Trigonal NaInF2 from first principles

NaInF2 was built from NaHF2 (R-3m) by replacing H by In.

How was it computed?
r2SCAN: meta-GGA DFT (VASP), gave the structure
PBEsol: plane-wave DFT (Quantum ESPRESSO), relaxed for itself
SevenNet-l3i5: machine-learned potential, relaxed for itself

Computing times, on virtual CPUs of a shared Intel Xeon server
Method | k-points | One run
r2SCAN (VASP) | 10×10×10 | not given
r2SCAN (GPAW) | 10×10×10 | 4.1 min on 8 CPUs
PBEsol (Quantum ESPRESSO) | 10×10×10 | not given
HSE06+D3(BJ) (VASP) | 6×6×6 | not given
SevenNet-l3i5 | n/a | under 1 s on 1 CPU
One run is the wall time to compute the 4-atom cell from scratch, at fixed geometry with those k-points, plus any analysis of its bands, orbitals and charges, which differs between methods.

The cell's proportions changed by 66% as it relaxed. A machine-learned potential finds that this structure, once disturbed, distorts and gains at least 8 meV per atom.

Where are the atoms?
The crystal is trigonal, R-3m (No. 166, hexagonal axes), with a = 3.146 Å, c = 20.773 Å. Its sites are In 3b (0, 0, 1/2); F 6c (0, 0, 0.3954); Na 3a (0, 0, 0). Na has 6 F at 2.23 Å.

What is known of its stability?
At 0 K, PBEsol finds a vibration that is very soft or unstable.

What does the calculation predict?
Formation energy (eV/atom): r2SCAN gives −2.372, PBEsol gives −2.118, SevenNet-l3i5 gives −2.158
Volume per atom (Å³): r2SCAN gives 14.84, PBEsol gives 15.15, SevenNet-l3i5 gives 16.65
Bulk modulus (GPa): PBEsol gives 50, SevenNet-l3i5 gives 30
Shear modulus (GPa): PBEsol gives 20, SevenNet-l3i5 gives 12
Debye temperature from elasticity (K): PBEsol gives 274, SevenNet-l3i5 gives 214
Highest TO phonon at Γ (cm⁻¹): PBEsol gives 428, SevenNet-l3i5 gives 408

It has no band gap in r2SCAN.